Crystal record: Ga2CO (R-3m)

Ga2CO was modelled from In2CO (R-3m; itself made from TiN by substitution) by replacing In by Ga.

PBEsol: plane-wave DFT (our DFT code), gave the structure
MACE-MPA-0: machine-learned potential, relaxed for itself

Computing times, on virtual CPUs of a shared Intel Xeon (Granite Rapids) server
Method | k-points | One run
PBEsol (our DFT code) | 12×12×12 | 21 s on 1 CPU
TPSS (VASP) | 12×12×12 | not given
MACE-MPA-0 | n/a | under 1 s on 1 CPU
One run is the wall time to compute the 4-atom cell from scratch, at fixed geometry with those k-points, plus any analysis of its bands, orbitals and charges, which differs between methods.

A machine-learned potential finds that this structure, once disturbed, distorts and gains at least 209 meV per atom. The density of states is a broadened average over interpolated bands, and can be 20% or more from the value at the Fermi level itself. The formation energy's elemental references include diamond-cubic C.

data_Ga2CO
_symmetry_space_group_name_H-M 'R-3m'
_symmetry_Int_Tables_number 166
_cell_length_a 3.08
_cell_length_b 3.08
_cell_length_c 14.911
_cell_angle_alpha 90
_cell_angle_beta 90
_cell_angle_gamma 120
loop_
_atom_site_label
_atom_site_fract_x
_atom_site_fract_y
_atom_site_fract_z
C1 0 0 0.5
O1 0 0 0
Ga1 0 0 0.2405

Property | Method and value
Formation energy (eV/atom) | PBEsol gives −0.210, MACE-MPA-0 gives −0.177
Volume per atom (Å³) | PBEsol gives 10.21, MACE-MPA-0 gives 10.60
Density of states at E_F (states/eV per atom) | PBEsol gives 0.13
Highest phonon at Γ (cm⁻¹) | PBEsol gives 579, MACE-MPA-0 gives 377

It has no band gap in PBEsol.

At 0 K, PBEsol finds it unstable, with imaginary vibration at the zone centre (down to 188i cm⁻¹).